Relaxed structures: NaFeO2

In NaFeO2, one Fe atom in 8 was replaced by Ni or Cd. All runs used one cell of 32 atoms, in which the atoms and the lattice relaxed.

NaFeO2 (C2/m), spin-polarized, relaxed in PBE (Quantum ESPRESSO):
{"group": "C2/m", "cell": {"a": 5.368, "b": 3.022, "c": 5.682, "beta": 108.57}, "sites": [["Fe", "2d", 0, 0.5, 0.5], ["Na", "2a", 0, 0, 0], ["O", "4i", 0.23, 0, 0.699]]}

Ni substituting for Fe in NaFeO2 (C2/m), 1 in 8, spin-polarized, relaxed in PBE (Quantum ESPRESSO):
{"group": "C2/m", "cell": {"a": 10.813, "b": 11.94, "c": 6.428, "beta": 123.44}, "sites": [["Fe", "2d", 0, 0.5, 0.5], ["Fe", "4h", 0, 0.2459, 0.5], ["Fe", "8j", 0.2462, 0.1245, 0.4926], ["Na", "2a", 0, 0, 0], ["Na", "2b", 0, 0.5, 0], ["Na", "4g", 0, 0.2532, 0], ["Na", "8j", 0.2482, 0.1243, 0.9953], ["Ni", "2c", 0, 0, 0.5], ["O", "4i", 0.2371, 0, 0.6931], ["O", "4i", 0.2388, 0.5, 0.705], ["O", "8j", 0.0143, 0.3774, 0.3062], ["O", "8j", 0.0156, 0.1298, 0.3002], ["O", "8j", 0.238, 0.2518, 0.7001]]}

Cd substituting for Fe in NaFeO2 (C2/m), 1 in 8, spin-polarized, relaxed in PBE (Quantum ESPRESSO):
{"group": "C2/m", "cell": {"a": 10.953, "b": 12.141, "c": 6.478, "beta": 123.54}, "sites": [["Cd", "2c", 0, 0, 0.5], ["Fe", "2d", 0, 0.5, 0.5], ["Fe", "4h", 0, 0.2505, 0.5], ["Fe", "8j", 0.2408, 0.125, 0.4773], ["Na", "2a", 0, 0, 0], ["Na", "2b", 0, 0.5, 0], ["Na", "4g", 0, 0.2631, 0], ["Na", "8j", 0.2479, 0.1251, 0.9944], ["O", "4i", 0.2465, 0.5, 0.7174], ["O", "4i", 0.2498, 0.5, 0.3015], ["O", "8j", 0.0122, 0.386, 0.3124], ["O", "8j", 0.0184, 0.144, 0.2882], ["O", "8j", 0.2323, 0.2532, 0.6974]]}
